Relaxed structures: MoCo3

In MoCo3, one Mo atom in 6 was replaced by Ni or Zn. All runs used one cell of 24 atoms, in which the atoms and the lattice relaxed.

Ni substituting for Mo in MoCo3 (P63/mmc), 1 in 6, spin-polarized, relaxed in r2SCAN (VASP) (doubtful):
{"group": "R32", "cell": {"a": 8.733, "c": 12.277}, "sites": [["Co", "9d", 0, 0.8295, 0], ["Co", "9e", 0, 0.5063, 0.5], ["Co", "18f", 0.0001, 0.8329, 0.3373], ["Co", "18f", 0.0002, 0.5041, 0.1657], ["Mo", "6c", 0, 0, 0.166], ["Mo", "9d", 0, 0.3316, 0], ["Ni", "3b", 0, 0, 0.5]]}

Ni substituting for Mo in MoCo3 (P63/mmc), 1 in 6, spin-polarized, relaxed in PBEsol (VASP):
{"group": "R32", "cell": {"a": 8.694, "c": 12.068}, "sites": [["Co", "9d", 0, 0.8281, 0], ["Co", "9e", 0, 0.5065, 0.5], ["Co", "18f", 0.0001, 0.8317, 0.3352], ["Co", "18f", 0.0014, 0.5055, 0.166], ["Mo", "6c", 0, 0, 0.1665], ["Mo", "9d", 0, 0.3323, 0], ["Ni", "3b", 0, 0, 0.5]]}
